Relaxed structures from a DFT study of InAs (F-43m) with C on 6.25% of the As sites (1.1×10²¹ cm⁻³); periodic array of neutral dopants, at the undoped r2SCAN+rVV10 lattice

They can include metastable forms, forms that only their symmetry keeps from distorting, and reference structures, such as a clean host or a free molecule. Many lattices were held, and may come from another functional.

A doped cell (In16CAs15), relaxed in r2SCAN on the undoped crystal's lattice:
{"group": "I-43m", "cell": {"a": 12.165}, "sites": [["As", "6b", 0, 0, 0.5], ["As", "24g", 0.0018, 0.245, 0.755], ["C", "2a", 0, 0, 0], ["In", "8c", 0.1062, 0.1062, 0.8938], ["In", "24g", 0.1257, 0.3725, 0.6275]]}
